Relaxed structures: Li2MnO3

One point defect at a time was put into Li2MnO3: Li vacancy (site 2 of 3); O vacancy (site 2 of 2); Mn vacancy. The perfect cell has 36 atoms. Its lattice was held, and the atoms relaxed.

Li2MnO3 (C2/m), spin-polarized, relaxed in PBEsol:
{"group": "C2/m", "cell": {"a": 4.894, "b": 8.462, "c": 4.988, "beta": 109.4}, "sites": [["Li", "2b", 0, 0.5, 0], ["Li", "2c", 0, 0, 0.5], ["Li", "4h", 0, 0.339, 0.5], ["Mn", "4g", 0, 0.1671, 0], ["O", "4i", 0.2184, 0, 0.2274], ["O", "8j", 0.2455, 0.179, 0.7764]]}

A neutral Li vacancy (site 2 of 3) in Li2MnO3 (C2/m), 36-atom cell, spin-polarized, relaxed in PBEsol:
{"group": "C2/m", "cell": {"a": 9.541, "b": 8.462, "c": 8.065, "beta": 116.15}, "sites": [["Li", "2a", 0, 0, 0], ["Li", "4h", 0, 0.3352, 0.5], ["Li", "4i", 0.1687, 0.5, 0.8352], ["Li", "4i", 0.1706, 0.5, 0.3357], ["Li", "8j", 0.1633, 0.1572, 0.8178], ["Mn", "4g", 0, 0.3319, 0], ["Mn", "8j", 0.1631, 0.165, 0.3353], ["O", "4i", 0.0177, 0, 0.2605], ["O", "4i", 0.1479, 0.5, 0.0706], ["O", "4i", 0.1874, 0.5, 0.5975], ["O", "8j", 0.0053, 0.3204, 0.2373], ["O", "8j", 0.1586, 0.1802, 0.0975], ["O", "8j", 0.1778, 0.184, 0.5726]]}

A neutral O vacancy (site 2 of 2) in Li2MnO3 (C2/m), 36-atom cell, spin-polarized, relaxed in PBEsol:
35
Lattice="0.7912 -4.2309 4.7046 0.7912 4.2309 4.7046 -6.5505 0 4.7055" pbc="T T T"
Li -0.822 0.009 2.353
O -0.02 -1.529 3.605
O -2.379 -0.017 3.67
O -0.081 1.505 3.668
Li -4.158 0.082 4.639
Mn 0.776 -2.8 4.687
Mn -1.654 -1.431 4.688
Mn -1.664 1.41 4.722
O -0.808 -2.727 5.785
O -5.846 0.004 5.77
O -1.015 -0.011 5.8
O -3.241 1.512 5.753
O -0.781 2.714 5.761
Li -4.922 1.357 7.038
Li -0.016 1.364 7.048
Li -2.5 2.864 7.049
Li -2.413 -2.988 7.104
Li -5.067 -1.369 7.145
Li -0.049 -1.373 7.064
Li -2.398 0.14 7.157
O -4.015 -0.085 8.239
O -4.174 -2.734 8.343
O -1.746 -1.524 8.337
O 0.888 0 8.341
O -1.736 1.515 8.361
O -4.162 2.74 8.384
Mn -3.323 -1.39 9.374
Li -5.758 -0.001 9.394
Li -0.856 -0.005 9.429
Mn -3.304 1.4 9.384
Mn -5.749 2.821 9.417
O -4.889 -1.498 10.444
O -2.598 0.019 10.492
O -4.852 1.54 10.472
Li -4.141 0.003 11.746

A neutral Mn vacancy in Li2MnO3 (C2/m), 36-atom cell, spin-polarized, relaxed in PBEsol:
35
Lattice="0.7912 -4.2309 4.7046 0.7912 4.2309 4.7046 -6.5505 0 4.7055" pbc="T T T"
Li -0.828 -0.074 2.352
O -2.35 -0.034 3.644
O -0.064 1.53 3.648
O -0.071 -1.493 3.704
Mn 0.782 -2.813 4.69
Mn -1.819 -1.496 4.721
Li -4.103 0.03 4.705
Li 0.781 0.002 4.696
Mn -1.647 1.418 4.719
O -0.942 0.019 5.739
O -3.229 1.488 5.726
O -0.794 2.738 5.705
O -0.801 -2.7 5.761
O -3.079 -1.414 5.828
O -5.856 -0.034 5.767
Li -4.894 -1.436 7.035
Li -4.89 1.33 7.042
Li -2.525 -2.9 7.073
Li -0.037 -1.335 7.057
Li -2.419 0.071 7.097
Li -0.037 1.421 7.057
Li -2.521 2.795 7.08
O -4.012 -0.178 8.271
O -1.575 1.579 8.301
O -4.336 2.817 8.287
O -4.187 -2.743 8.389
O -1.76 -1.5 8.366
O 0.869 0.019 8.375
Mn -3.312 -1.231 9.41
Li -0.855 0.002 9.418
Mn -5.596 2.735 9.394
O -4.864 -1.5 10.454
O -2.613 -0.178 10.548
O -5.05 1.579 10.519
Li -4.205 0.071 11.723
